Cr3NiPb4 (P-3m1)

Cr3NiPb4 was derived from Cr3NiSb4 (P-3m1) by replacing Sb by Pb.

The geometry is from r2SCAN (VASP, 450 eV cutoff) under symmetry constraints. Values from PBEsol (VASP) and the machine-learned potential SevenNet-l3i5 follow a separate relaxation.

Computing times, on virtual CPUs of a shared Intel Xeon server
Method | k-points | One run
r2SCAN (VASP) | 12×12×4 | 5.8 min on 16 CPUs
PBEsol (VASP) | 12×12×4 | 3.9 min on 6 CPUs
LAK (VASP) | 12×12×4 | 19 min on 4 CPUs
SevenNet-l3i5 | n/a | under 1 s on 1 CPU
One run is the wall time to compute the 8-atom cell from scratch, at fixed geometry with those k-points, plus any analysis of its bands, orbitals and charges, which differs between methods.

r2SCAN tends to overstate a metal's moments. The density of states is a broadened average over interpolated bands, and can be 20% or more from the value at the Fermi level itself. The spins were started parallel, and another order may lie lower.

The crystal is trigonal (P-3m1). Its primitive cell in extended XYZ format, in Å:
8
Lattice="4.3056 0 0 -2.1528 3.7288 0 0 0 11.1572" pbc="T T T"
Cr 0 0 5.579
Cr 0 0 2.651
Cr 0 0 8.506
Ni 0 0 0
Pb 0 2.486 10.015
Pb 0 2.486 4.154
Pb 2.153 1.243 1.143
Pb 2.153 1.243 7.003

Property | r2SCAN | PBEsol | SevenNet-l3i5
Formation energy (eV/atom) | 0.321 | 0.575 | 0.492
Spin moment per atom (μB) | 1.39 | 1.16 | n/a
Volume per atom (Å³) | 22.39 | 20.79 | 23.05
Bulk modulus (GPa) | n/a | n/a | 57
Density of states at E_F (states/eV per atom) | 0.62 | 0.85 | n/a

It has no band gap in r2SCAN, and the states at the Fermi level are mainly Cr d and Pb p.

At 0 K, SevenNet-l3i5 finds a vibration that is very soft or unstable. In r2SCAN it is unstable against its elements.